Relaxed structures: CaP

In CaP, a fraction x of the P atoms was replaced by Sb. Every composition used one cell of 12 atoms with 6 of these sites, and the atoms and the lattice relaxed.

CaP (P-62m), relaxed in r2SCAN (VASP):
{"group": "P-62m", "cell": {"a": 7.648, "c": 5.726}, "sites": [["Ca", "3f", 0, 0.308, 0], ["Ca", "3g", 0, 0.6424, 0.5], ["P", "2e", 0, 0, 0.3048], ["P", "4h", "1/3", "2/3", 0.2002]]}

CaP (P-62m), relaxed in PBEsol (VASP):
{"group": "P-62m", "cell": {"a": 7.58, "c": 5.633}, "sites": [["Ca", "3f", 0, 0.3095, 0], ["Ca", "3g", 0, 0.6438, 0.5], ["P", "2e", 0, 0, 0.3012], ["P", "4h", "1/3", "2/3", 0.204]]}

CaP (P-62m), relaxed in BEEF-vdW (VASP):
{"group": "P-62m", "cell": {"a": 7.672, "c": 5.759}, "sites": [["Ca", "3f", 0, 0.3092, 0], ["Ca", "3g", 0, 0.6438, 0.5], ["P", "2e", 0, 0, 0.3043], ["P", "4h", "1/3", "2/3", 0.2005]]}

CaP (P-62m), relaxed in LDA (GPAW):
{"group": "P-62m", "cell": {"a": 7.503, "c": 5.574}, "sites": [["Ca", "3f", 0, 0.3098, 0], ["Ca", "3g", 0, 0.6441, 0.5], ["P", "2e", 0, 0, 0.2998], ["P", "4h", "1/3", "2/3", 0.2056]]}

CaP (P-62m), relaxed in r2SCAN+D4 (VASP):
{"group": "P-62m", "cell": {"a": 7.624, "c": 5.711}, "sites": [["Ca", "3f", 0, 0.3078, 0], ["Ca", "3g", 0, 0.6422, 0.5], ["P", "2e", 0, 0, 0.3046], ["P", "4h", "1/3", "2/3", 0.2005]]}

Ca6SbP5 (P31m), relaxed in PBEsol (VASP):
{"group": "P31m", "cell": {"a": 7.739, "c": 5.724}, "sites": [["Ca", "3c", 0, 0.3243, 0.9905], ["Ca", "3c", 0, 0.6354, 0.5035], ["P", "1a", 0, 0, 0.7401], ["P", "2b", "1/3", "2/3", 0.1994], ["P", "2b", "1/3", "2/3", 0.7941], ["Sb", "1a", 0, 0, 0.2909]]}

Ca6SbP5 (P31m), relaxed in LDA (GPAW):
{"group": "P31m", "cell": {"a": 7.652, "c": 5.662}, "sites": [["Ca", "3c", 0, 0.3243, 0.9906], ["Ca", "3c", 0, 0.6359, 0.5037], ["P", "1a", 0, 0, 0.7391], ["P", "2b", "1/3", "2/3", 0.2015], ["P", "2b", "1/3", "2/3", 0.7927], ["Sb", "1a", 0, 0, 0.2899]]}

Ca3Sb2P (P63), relaxed in PBEsol (VASP):
{"group": "P6_3", "cell": {"a": 8.118, "c": 6.068}, "sites": [["Ca", "6c", 0.0213, 0.6678, 0.4961], ["P", "2b", "1/3", "2/3", 0.2244], ["Sb", "2a", 0, 0, 0.2456], ["Sb", "2b", "1/3", "2/3", 0.7917]]}

Ca3Sb2P (P63), relaxed in BEEF-vdW (VASP):
{"group": "P6_3", "cell": {"a": 8.255, "c": 6.215}, "sites": [["Ca", "6c", 0.0227, 0.6682, 0.4956], ["P", "2b", "1/3", "2/3", 0.2216], ["Sb", "2a", 0, 0, 0.2452], ["Sb", "2b", "1/3", "2/3", 0.7963]]}

Ca3Sb2P (P63), relaxed in LDA (GPAW):
{"group": "P6_3", "cell": {"a": 8.006, "c": 5.999}, "sites": [["Ca", "6c", 0.0211, 0.6678, 0.4964], ["P", "2b", "1/3", "2/3", 0.2243], ["Sb", "2a", 0, 0, 0.2459], ["Sb", "2b", "1/3", "2/3", 0.7908]]}

Ca3Sb2P (P63), relaxed in r2SCAN+D4 (VASP):
{"group": "P6_3", "cell": {"a": 8.163, "c": 6.141}, "sites": [["Ca", "6c", 0.0233, 0.669, 0.496], ["P", "2b", "1/3", "2/3", 0.2209], ["Sb", "2a", 0, 0, 0.2452], ["Sb", "2b", "1/3", "2/3", 0.7957]]}

Ca6Sb5P (P31m), relaxed in PBEsol (VASP):
{"group": "P31m", "cell": {"a": 8.233, "c": 6.16}, "sites": [["Ca", "3c", 0, 0.3121, 0.9908], ["Ca", "3c", 0, 0.6667, 0.5076], ["P", "1a", 0, 0, 0.7184], ["Sb", "1a", 0, 0, 0.2839], ["Sb", "2b", "1/3", "2/3", 0.2437], ["Sb", "2b", "1/3", "2/3", 0.7575]]}

Ca6Sb5P (P31m), relaxed in LDA (GPAW):
{"group": "P31m", "cell": {"a": 8.115, "c": 6.087}, "sites": [["Ca", "3c", 0, 0.3119, 0.9907], ["Ca", "3c", 0, 0.6664, 0.5076], ["P", "1a", 0, 0, 0.7193], ["Sb", "1a", 0, 0, 0.2834], ["Sb", "2b", "1/3", "2/3", 0.2433], ["Sb", "2b", "1/3", "2/3", 0.7579]]}

CaSb (P63/mmc), relaxed in r2SCAN (VASP):
{"group": "P6_3/mmc", "cell": {"a": 4.889, "c": 6.295}, "sites": [["Ca", "2d", "1/3", "2/3", 0.75], ["Sb", "2a", 0, 0, 0]]}

CaSb (P63/mmc), relaxed in PBEsol (VASP):
{"group": "P6_3/mmc", "cell": {"a": 4.833, "c": 6.223}, "sites": [["Ca", "2c", "1/3", "2/3", 0.25], ["Sb", "2a", 0, 0, 0]]}

CaSb (P63/mmc), relaxed in BEEF-vdW (VASP):
{"group": "P6_3/mmc", "cell": {"a": 4.925, "c": 6.369}, "sites": [["Ca", "2c", "1/3", "2/3", 0.25], ["Sb", "2a", 0, 0, 0]]}

CaSb (P63/mmc), relaxed in LDA (GPAW):
{"group": "P6_3/mmc", "cell": {"a": 4.761, "c": 6.148}, "sites": [["Ca", "2d", "1/3", "2/3", 0.75], ["Sb", "2a", 0, 0, 0]]}

CaSb (P63/mmc), relaxed in r2SCAN+D4 (VASP):
{"group": "P6_3/mmc", "cell": {"a": 4.866, "c": 6.274}, "sites": [["Ca", "2c", "1/3", "2/3", 0.25], ["Sb", "2a", 0, 0, 0]]}
